Relaxed structures: YbTlSSe

Superlattices of YbTlSSe and YbRbSSe were built with (0001) interfaces. Each has n planes of Tl and then n of Rb, and n was varied. Each stands free: its atoms and lattice relaxed, so the two kinds of layer share one in-plane lattice. The two pure crystals are given unstrained, in the same structure.

Yb2RbTlS2Se2 (R3m), 2 + 2 superlattice, relaxed in PBEsol:
{"group": "R3m", "cell": {"a": 4.038, "c": 89.508}, "sites": [["Rb", "3a", 0, 0, 0.1272], ["Rb", "3a", 0, 0, 0.3743], ["S", "3a", 0, 0, 0.0666], ["S", "3a", 0, 0, 0.3134], ["S", "3a", 0, 0, 0.567], ["S", "3a", 0, 0, 0.8201], ["Se", "3a", 0, 0, 0.1871], ["Se", "3a", 0, 0, 0.4336], ["Se", "3a", 0, 0, 0.6803], ["Se", "3a", 0, 0, 0.9338], ["Tl", "3a", 0, 0, 0.6241], ["Tl", "3a", 0, 0, 0.8767], ["Yb", "3a", 0, 0, 0.249], ["Yb", "3a", 0, 0, 0.5018], ["Yb", "3a", 0, 0, 0.7489], ["Yb", "3a", 0, 0, 0.9961]]}
